Relaxed structures: BaFeO3

In BaFeO3, one Fe atom in 7 was replaced by Al, Co or Ga. All runs used one cell of 35 atoms, in which the atoms and the lattice relaxed.

Al substituting for Fe in BaFeO3 (Pm-3m), 1 in 7, spin-polarized, relaxed in r2SCAN:
{"group": "R-3", "cell": {"a": 14.743, "c": 6.825}, "sites": [["Al", "3a", 0, 0, 0], ["Ba", "3b", 0, 0, 0.5], ["Ba", "18f", 0.0479, 0.8091, 0.1681], ["Fe", "18f", 0.0469, 0.8107, 0.671], ["O", "9d", 0, 0.5, 0.5], ["O", "18f", 0.0166, 0.4043, 0.8161], ["O", "18f", 0.0262, 0.9048, 0.8326], ["O", "18f", 0.0631, 0.2121, 0.4872]]}

Al substituting for Fe in BaFeO3 (Pm-3m), 1 in 7, spin-polarized, relaxed in PBEsol:
{"group": "R-3", "cell": {"a": 14.56, "c": 6.739}, "sites": [["Al", "3a", 0, 0, 0], ["Ba", "3b", 0, 0, 0.5], ["Ba", "18f", 0.0477, 0.809, 0.167], ["Fe", "18f", 0.0478, 0.8111, 0.6672], ["O", "9d", 0, 0.5, 0.5], ["O", "18f", 0.0186, 0.404, 0.8228], ["O", "18f", 0.0246, 0.9035, 0.8315], ["O", "18f", 0.0682, 0.2135, 0.4952]]}

Co substituting for Fe in BaFeO3 (Pm-3m), 1 in 7, spin-polarized, relaxed in r2SCAN:
35
Lattice="3.9538 -3.9538 -3.9422 -3.9562 -0.0031 -7.8837 0.0002 7.9045 -3.9388" pbc="T T T"
O 0.086 1.956 -13.791
Fe -1.932 5.885 -13.792
O -2.012 5.938 -11.941
Ba -0.028 0.006 -11.817
Ba -0.022 3.95 -11.8
O -0.088 -1.968 -9.855
O -1.988 0.137 -9.855
Fe 1.971 1.907 -9.88
O -1.984 3.84 -9.857
O -0.156 5.916 -9.852
O 1.976 0.042 -9.836
Fe -2.035 1.982 -9.784
O 0.127 1.988 -9.834
O 1.955 4.065 -9.829
Fe -1.999 5.997 -9.806
Ba -0.014 0 -7.874
O -1.986 1.982 -7.903
Ba 3.935 3.94 -7.882
Ba -0.006 3.954 -7.886
O -1.991 5.929 -7.872
O 1.957 -1.982 -7.844
O 1.984 1.967 -7.745
Fe 2.006 -1.982 -5.963
O 1.959 -0.137 -5.892
O -2.005 -0.041 -5.911
Co -1.991 1.977 -5.902
O 0.059 1.969 -5.893
Fe 1.904 2.02 -5.894
O 1.964 3.954 -5.901
O -0.115 5.949 -5.895
O 1.989 1.972 -4.028
Ba -0.001 -0.005 -3.93
Ba -0.007 3.968 -3.92
O 1.938 -1.969 -3.836
O -0.013 1.979 -1.961

Co substituting for Fe in BaFeO3 (Pm-3m), 1 in 7, spin-polarized, relaxed in PBEsol:
35
Lattice="3.8836 -3.8845 -3.8837 -3.8853 0.0004 -7.7694 0.0005 7.7711 -3.8853" pbc="T T T"
O -0.004 1.935 -13.586
O -1.964 5.835 -11.683
Ba -0.018 0.008 -11.65
Ba -0.018 3.884 -11.641
Fe -1.926 -1.946 -9.703
O -0.054 -1.932 -9.706
O -1.953 0.042 -9.71
O 1.932 0.045 -9.695
Fe -1.963 1.947 -9.671
Fe 1.93 1.916 -9.709
O 0.025 1.955 -9.699
O -1.957 3.878 -9.714
O 1.93 3.9 -9.69
O -0.052 5.824 -9.705
Fe -1.957 5.862 -9.696
Ba -0.014 0.004 -7.76
O -1.949 1.95 -7.8
Ba -0.009 3.895 -7.764
Ba 3.865 3.886 -7.764
O -1.955 5.831 -7.76
O 1.921 -1.943 -7.72
O 1.937 1.944 -7.721
Fe 1.936 -1.94 -5.848
O -1.96 -0.038 -5.825
O 1.926 -0.035 -5.809
Co -1.956 1.946 -5.818
O 0.026 1.94 -5.813
Fe 1.898 1.953 -5.816
O 1.929 3.889 -5.818
O -0.023 5.844 -5.819
O 1.917 -1.94 -3.864
Ba -0.01 -0.001 -3.869
O 1.941 1.947 -3.885
Ba -0.007 3.892 -3.872
O -0.013 1.946 -1.933

Ga substituting for Fe in BaFeO3 (Pm-3m), 1 in 7, spin-polarized, relaxed in r2SCAN:
{"group": "R-3", "cell": {"a": 14.794, "c": 6.846}, "sites": [["Ba", "3b", 0, 0, 0.5], ["Ba", "18f", 0.0478, 0.8088, 0.1661], ["Fe", "18f", 0.0502, 0.8134, 0.664], ["Ga", "3a", 0, 0, 0], ["O", "9d", 0, 0.5, 0.5], ["O", "18f", 0.0143, 0.4036, 0.8169], ["O", "18f", 0.0257, 0.902, 0.8284], ["O", "18f", 0.0657, 0.2126, 0.4919]]}

Ga substituting for Fe in BaFeO3 (Pm-3m), 1 in 7, spin-polarized, relaxed in PBEsol:
{"group": "R-3", "cell": {"a": 14.614, "c": 6.764}, "sites": [["Ba", "3b", 0, 0, 0.5], ["Ba", "18f", 0.0477, 0.809, 0.1665], ["Fe", "18f", 0.0498, 0.8117, 0.6637], ["Ga", "3a", 0, 0, 0], ["O", "9d", 0, 0.5, 0.5], ["O", "18f", 0.0178, 0.4034, 0.8235], ["O", "18f", 0.0244, 0.9008, 0.8274], ["O", "18f", 0.07, 0.2143, 0.4977]]}
